Relaxed structures: Cu2Mn2AsSb

One point defect at a time was put into Cu2Mn2AsSb: Mn vacancy (next to 1 As, 4 Cu and 4 Sb); Cu vacancy. The perfect cell has 24 atoms. Its lattice was held, and the atoms relaxed.

Cu2Mn2AsSb (P4mm), spin-polarized, not the ground state, relaxed in PBEsol (VASP):
{"group": "P4mm", "cell": {"a": 3.797, "c": 6.32}, "sites": [["As", "1b", 0.5, 0.5, 0.7829], ["Cu", "2c", 0, 0.5, 0.512], ["Mn", "1a", 0, 0, 0.8042], ["Mn", "1b", 0.5, 0.5, 0.1704], ["Sb", "1a", 0, 0, 0.2185]]}

A neutral Mn vacancy (next to 1 As, 4 Cu and 4 Sb) in Cu2Mn2AsSb (P4mm), 24-atom cell, spin-polarized, not the ground state, relaxed in PBEsol (VASP):
{"group": "I4mm", "cell": {"a": 7.593, "c": 12.64}, "sites": [["As", "2a", 0, 0, 0.3598], ["As", "2a", 0, 0, 0.8553], ["As", "4b", 0, 0.5, 0.3582], ["Cu", "8d", 0, 0.2459, 0.9964], ["Cu", "8d", 0, 0.2542, 0.4934], ["Mn", "2a", 0, 0, 0.1592], ["Mn", "4b", 0, 0.5, 0.1624], ["Mn", "8c", 0.2495, 0.2495, 0.349], ["Sb", "8c", 0.2433, 0.2433, 0.6411]]}

A neutral Cu vacancy in Cu2Mn2AsSb (P4mm), 24-atom cell, spin-polarized, not the ground state, relaxed in PBEsol (VASP):
{"group": "Imm2", "cell": {"a": 7.593, "b": 7.593, "c": 12.64}, "sites": [["As", "4d", 0, 0.2393, 0.3736], ["As", "4d", 0, 0.2595, 0.8549], ["Cu", "2a", 0, 0, 0.9668], ["Cu", "2b", 0, 0.5, 0.5022], ["Cu", "2b", 0, 0.5, 0.9983], ["Cu", "8e", 0.2392, 0.2324, 0.9938], ["Mn", "4c", 0.209, 0.5, 0.3306], ["Mn", "4c", 0.2419, 0, 0.359], ["Mn", "4d", 0, 0.2797, 0.661], ["Mn", "4d", 0, 0.3024, 0.1817], ["Sb", "4c", 0.216, 0, 0.1478], ["Sb", "4c", 0.2171, 0, 0.6232]]}
